Crystal record: LiSeO3F (C2/m)

LiSeO3F was modelled from LiSO3F (C2/m) by replacing S by Se.

How was it computed?
r2SCAN+D3(BJ): meta-GGA DFT (our DFT code), gave the structure
HSE06+D3(BJ): hybrid DFT (our DFT code), relaxed for itself
rVV10: plane-wave DFT (our DFT code), relaxed for itself

Computing times, on virtual CPUs of a shared AMD EPYC server
Method | k-points | One run
r2SCAN+D3(BJ) (our DFT code) | 5×5×6 | 68 s on 1 CPU
rVV10 (our DFT code) | 5×5×6 | 46 s on 1 CPU
r2SCAN (VASP) | 5×5×6 | not given
MS-B86bl (VASP) | 5×5×6 | not given
PBEsol0 (our DFT code) | 3×3×3 | 40 s on 1 CPU
HSE06+D3(BJ) (our DFT code) | 3×3×4 | 58 s on 1 CPU
One run is the wall time to compute the 12-atom cell from scratch, at fixed geometry with those k-points, plus any analysis of its bands, orbitals and charges, which differs between methods. Semilocal runs correct the energies, forces and stresses of HSE06+D3(BJ) (our DFT code) for a coarse k-mesh, and a single run's time leaves them out.

HSE06+D3(BJ) (our DFT code): In tests on layered crystals, this functional made a layer's own lattice about 1% too small, and put the layers about 3% too close. The HSE06+D3(BJ) k-mesh is coarse, which can put its gap about 0.05 eV off.

Where are the atoms?
{"space_group": "C2/m (No. 12)", "abc_angstrom": [8.93, 7.655, 4.719], "angles": [90, 93.16, 90], "sites": [["Li", "4g", 0, 0.1907, 0], ["O", "4i", 0.1151, 0, 0.2015], ["O", "8j", 0.3773, 0.1797, 0.2411], ["F", "4i", 0.2898, 0, 0.6644], ["Se", "4i", 0.2922, 0, 0.298]]}

What does the calculation predict?
Band gap (eV): r2SCAN+D3(BJ) gives 4.55, HSE06+D3(BJ) gives 6.11, rVV10 gives 3.17
Formation energy (eV/atom): r2SCAN+D3(BJ) gives −1.385, HSE06+D3(BJ) gives −1.325, rVV10 gives −1.327
Volume per atom (Å³): r2SCAN+D3(BJ) gives 13.42, HSE06+D3(BJ) gives 13.64, rVV10 gives 13.79
Bulk modulus (GPa): rVV10 gives 18
Harmonic-mean electron mass (m_e): r2SCAN+D3(BJ) gives 0.793, HSE06+D3(BJ) gives 0.737, rVV10 gives 0.802
Shear modulus (GPa): rVV10 gives 7

In r2SCAN+D3(BJ) the gap is direct; the valence edge is mainly O p; the conduction edge is mainly O p, Li s and Se s.

What is known of its stability?
At 0 K, r2SCAN+D3(BJ) finds no imaginary vibration at the zone centre, though HSE06+D3(BJ) finds a vibration that is very soft or unstable.